Relaxed structures: InGaS2

The amount of P in InGaS2 was varied, by putting it in place of one S atom (next to 3 Ga) in cells of 32 and 8 atoms. In each cell the atoms and the lattice relaxed.

P substituting for S (next to 3 Ga) in InGaS2 (P-6m2), 6.25% P, spin-polarized, relaxed in PBE+D3(BJ) (VASP):
{"group": "P3m1", "cell": {"a": 7.494, "c": 15.617}, "sites": [["Ga", "1c", "2/3", "1/3", 0.422], ["Ga", "1c", "2/3", "1/3", 0.5789], ["Ga", "3d", 0.1619, 0.3238, 0.582], ["Ga", "3d", 0.1666, 0.3333, 0.4235], ["In", "1a", 0, 0, 0.0884], ["In", "1a", 0, 0, 0.9101], ["In", "3d", 0.0002, 0.5001, 0.9094], ["In", "3d", 0.5, 0.0001, 0.0881], ["P", "1a", 0, 0, 0.6477], ["S", "1a", 0, 0, 0.3582], ["S", "1c", "2/3", "1/3", 0.1689], ["S", "1c", "2/3", "1/3", 0.8291], ["S", "3d", 0.0001, 0.5001, 0.358], ["S", "3d", 0.0012, 0.5006, 0.6402], ["S", "3d", 0.1663, 0.3325, 0.8289], ["S", "3d", 0.1668, 0.3335, 0.1688]]}

P substituting for S (next to 3 Ga) in InGaS2 (P-6m2), 25% P, relaxed in PBE+D3(BJ) (VASP):
8
Lattice="0 1.8961 -3.2841 0 1.8961 3.2841 15.3678 0 0" pbc="T T T"
In 1.343 0 0
S 5.544 0 0
P 9.772 0 0
In 13.919 0 0
S 2.581 1.896 1.095
Ga 6.55 1.896 1.095
Ga 9.081 1.896 1.095
S 12.68 1.896 1.095

P substituting for S (next to 3 Ga) in InGaS2 (P-6m2), 25% P, relaxed in r2SCAN+D3(BJ) (GPAW):
8
Lattice="0 1.8958 -3.2837 0 1.8958 3.2837 15.4923 0 0" pbc="T T T"
In 1.346 0 0
S 5.614 0 0
P 9.812 0 0
In 14.059 0 0
S 2.56 1.896 1.095
Ga 6.606 1.896 1.095
Ga 9.126 1.896 1.095
S 12.846 1.896 1.095
